Relaxed structures: GaAl5N4P2

In GaAl5N4P2, one P atom in 8 (next to 4 Al) was replaced by Ge or As. All runs used one cell of 48 atoms, in which the atoms and the lattice relaxed.

GaAl5N4P2 (P3m1), relaxed in r2SCAN+D3(BJ)-ATM:
{"group": "P3m1", "cell": {"a": 3.332, "c": 16.482}, "sites": [["Al", "1a", 0, 0, 0.4991], ["Al", "1a", 0, 0, 0.8527], ["Al", "1c", "2/3", "1/3", 0.3548], ["Al", "1c", "2/3", "1/3", 0.6444], ["Al", "1c", "2/3", "1/3", 0.9976], ["Ga", "1a", 0, 0, 0.1466], ["N", "1a", 0, 0, 0.0271], ["N", "1a", 0, 0, 0.3846], ["N", "1c", "2/3", "1/3", 0.5289], ["N", "1c", "2/3", "1/3", 0.8831], ["P", "1a", 0, 0, 0.7097], ["P", "1c", "2/3", "1/3", 0.2114]]}

Ge substituting for P (next to 4 Al) in GaAl5N4P2 (P3m1), 1 in 8, relaxed in r2SCAN:
{"group": "P3m1", "cell": {"a": 6.655, "c": 16.692}, "sites": [["Al", "1a", 0, 0, 0.0014], ["Al", "1a", 0, 0, 0.3563], ["Al", "1a", 0, 0, 0.6477], ["Al", "1c", "2/3", "1/3", 0.1402], ["Al", "1c", "2/3", "1/3", 0.5023], ["Al", "3d", 0.0009, 0.5005, 0.3603], ["Al", "3d", 0.0022, 0.5011, 0.0004], ["Al", "3d", 0.1665, 0.333, 0.5038], ["Al", "3d", 0.1674, 0.3348, 0.1457], ["Al", "3d", 0.5003, 0.0006, 0.6469], ["Ga", "1c", "2/3", "1/3", 0.8535], ["Ga", "3d", 0.1665, 0.3331, 0.8528], ["Ge", "1c", "2/3", "1/3", 0.2831], ["N", "1a", 0, 0, 0.1157], ["N", "1a", 0, 0, 0.4712], ["N", "1c", "2/3", "1/3", 0.616], ["N", "1c", "2/3", "1/3", 0.9722], ["N", "3d", 0.0025, 0.5012, 0.4739], ["N", "3d", 0.0034, 0.5017, 0.1136], ["N", "3d", 0.1662, 0.3324, 0.6169], ["N", "3d", 0.1663, 0.3327, 0.9709], ["P", "1a", 0, 0, 0.7886], ["P", "3d", 0.1677, 0.3354, 0.29], ["P", "3d", 0.5002, 0.0005, 0.7887]]}

Ge substituting for P (next to 4 Al) in GaAl5N4P2 (P3m1), 1 in 8, relaxed in PBEsol:
{"group": "P3m1", "cell": {"a": 6.627, "c": 16.808}, "sites": [["Al", "1a", 0, 0, 0.0014], ["Al", "1a", 0, 0, 0.3575], ["Al", "1a", 0, 0, 0.6471], ["Al", "1c", "2/3", "1/3", 0.1387], ["Al", "1c", "2/3", "1/3", 0.5026], ["Al", "3d", 0.0023, 0.5012, 0.0004], ["Al", "3d", 0.0037, 0.5019, 0.3617], ["Al", "3d", 0.1663, 0.3325, 0.5041], ["Al", "3d", 0.1673, 0.3345, 0.1451], ["Al", "3d", 0.5002, 0.0004, 0.6461], ["Ga", "1c", "2/3", "1/3", 0.8548], ["Ga", "3d", 0.1667, 0.3335, 0.8538], ["Ge", "1c", "2/3", "1/3", 0.282], ["N", "1a", 0, 0, 0.1153], ["N", "1a", 0, 0, 0.4718], ["N", "1c", "2/3", "1/3", 0.6161], ["N", "1c", "2/3", "1/3", 0.9727], ["N", "3d", 0.0023, 0.5011, 0.4747], ["N", "3d", 0.0034, 0.5017, 0.1133], ["N", "3d", 0.1661, 0.3323, 0.617], ["N", "3d", 0.1663, 0.3326, 0.9709], ["P", "1a", 0, 0, 0.788], ["P", "3d", 0.1674, 0.3347, 0.2889], ["P", "3d", 0.5004, 0.0008, 0.7878]]}

Ge substituting for P (next to 4 Al) in GaAl5N4P2 (P3m1), 1 in 8, relaxed in r2SCAN+D3(BJ)-ATM:
{"group": "P3m1", "cell": {"a": 6.635, "c": 16.649}, "sites": [["Al", "1a", 0, 0, 0.0014], ["Al", "1a", 0, 0, 0.3563], ["Al", "1a", 0, 0, 0.6476], ["Al", "1c", "2/3", "1/3", 0.1402], ["Al", "1c", "2/3", "1/3", 0.5022], ["Al", "3d", 0.0008, 0.5004, 0.3603], ["Al", "3d", 0.0022, 0.5011, 0.0004], ["Al", "3d", 0.1665, 0.333, 0.5038], ["Al", "3d", 0.1674, 0.3347, 0.1458], ["Al", "3d", 0.5003, 0.0006, 0.6467], ["Ga", "1c", "2/3", "1/3", 0.8536], ["Ga", "3d", 0.1666, 0.3331, 0.8528], ["Ge", "1c", "2/3", "1/3", 0.283], ["N", "1a", 0, 0, 0.1158], ["N", "1a", 0, 0, 0.4712], ["N", "1c", "2/3", "1/3", 0.616], ["N", "1c", "2/3", "1/3", 0.9723], ["N", "3d", 0.0025, 0.5012, 0.474], ["N", "3d", 0.0034, 0.5017, 0.1137], ["N", "3d", 0.1662, 0.3324, 0.6169], ["N", "3d", 0.1663, 0.3326, 0.971], ["P", "1a", 0, 0, 0.7884], ["P", "3d", 0.1678, 0.3355, 0.2899], ["P", "3d", 0.5002, 0.0005, 0.7885]]}

As substituting for P (next to 4 Al) in GaAl5N4P2 (P3m1), 1 in 8, relaxed in r2SCAN:
{"group": "P3m1", "cell": {"a": 6.693, "c": 16.562}, "sites": [["Al", "1a", 0, 0, 0.002], ["Al", "1a", 0, 0, 0.3562], ["Al", "1a", 0, 0, 0.6462], ["Al", "1c", "2/3", "1/3", 0.1422], ["Al", "1c", "2/3", "1/3", 0.5015], ["Al", "3d", 0.0015, 0.5008, 0.0014], ["Al", "3d", 0.0046, 0.5023, 0.3571], ["Al", "3d", 0.1665, 0.3331, 0.5021], ["Al", "3d", 0.1669, 0.3338, 0.1468], ["Al", "3d", 0.5001, 0.0002, 0.646], ["As", "1c", "2/3", "1/3", 0.2873], ["Ga", "1c", "2/3", "1/3", 0.8534], ["Ga", "3d", 0.1665, 0.3331, 0.8529], ["N", "1a", 0, 0, 0.1166], ["N", "1a", 0, 0, 0.4715], ["N", "1c", "2/3", "1/3", 0.6157], ["N", "1c", "2/3", "1/3", 0.9732], ["N", "3d", 0.0007, 0.5004, 0.472], ["N", "3d", 0.0014, 0.5007, 0.1156], ["N", "3d", 0.1665, 0.333, 0.9722], ["N", "3d", 0.1666, 0.3332, 0.6161], ["P", "1a", 0, 0, 0.7888], ["P", "3d", 0.1666, 0.3332, 0.2906], ["P", "3d", 0.5002, 0.0003, 0.789]]}

As substituting for P (next to 4 Al) in GaAl5N4P2 (P3m1), 1 in 8, relaxed in PBEsol:
{"group": "P3m1", "cell": {"a": 6.673, "c": 16.637}, "sites": [["Al", "1a", 0, 0, 0.0021], ["Al", "1a", 0, 0, 0.3572], ["Al", "1a", 0, 0, 0.6451], ["Al", "1c", "2/3", "1/3", 0.1415], ["Al", "1c", "2/3", "1/3", 0.5014], ["Al", "3d", 0.0016, 0.5008, 0.0014], ["Al", "3d", 0.005, 0.5025, 0.3582], ["Al", "3d", 0.1665, 0.333, 0.502], ["Al", "3d", 0.1669, 0.3337, 0.1464], ["Al", "3d", 0.5001, 0.0002, 0.6449], ["As", "1c", "2/3", "1/3", 0.2866], ["Ga", "1c", "2/3", "1/3", 0.8546], ["Ga", "3d", 0.1666, 0.3331, 0.8539], ["N", "1a", 0, 0, 0.1165], ["N", "1a", 0, 0, 0.4722], ["N", "1c", "2/3", "1/3", 0.6158], ["N", "1c", "2/3", "1/3", 0.9734], ["N", "3d", 0.0008, 0.5004, 0.4728], ["N", "3d", 0.0015, 0.5008, 0.1155], ["N", "3d", 0.1665, 0.333, 0.9722], ["N", "3d", 0.1666, 0.3331, 0.6162], ["P", "1a", 0, 0, 0.7881], ["P", "3d", 0.1666, 0.3331, 0.29], ["P", "3d", 0.5002, 0.0005, 0.7883]]}

As substituting for P (next to 4 Al) in GaAl5N4P2 (P3m1), 1 in 8, relaxed in r2SCAN+D3(BJ)-ATM:
{"group": "P3m1", "cell": {"a": 6.673, "c": 16.517}, "sites": [["Al", "1a", 0, 0, 0.0019], ["Al", "1a", 0, 0, 0.3563], ["Al", "1a", 0, 0, 0.6461], ["Al", "1c", "2/3", "1/3", 0.1421], ["Al", "1c", "2/3", "1/3", 0.5015], ["Al", "3d", 0.0015, 0.5008, 0.0013], ["Al", "3d", 0.0046, 0.5023, 0.3572], ["Al", "3d", 0.1665, 0.3331, 0.5021], ["Al", "3d", 0.1669, 0.3338, 0.1467], ["Al", "3d", 0.5001, 0.0002, 0.6459], ["As", "1c", "2/3", "1/3", 0.2872], ["Ga", "1c", "2/3", "1/3", 0.8535], ["Ga", "3d", 0.1665, 0.3331, 0.8529], ["N", "1a", 0, 0, 0.1166], ["N", "1a", 0, 0, 0.4716], ["N", "1c", "2/3", "1/3", 0.6158], ["N", "1c", "2/3", "1/3", 0.9732], ["N", "3d", 0.0008, 0.5004, 0.4721], ["N", "3d", 0.0014, 0.5007, 0.1157], ["N", "3d", 0.1665, 0.333, 0.9723], ["N", "3d", 0.1666, 0.3332, 0.6161], ["P", "1a", 0, 0, 0.7886], ["P", "3d", 0.1666, 0.3332, 0.2905], ["P", "3d", 0.5002, 0.0003, 0.7889]]}
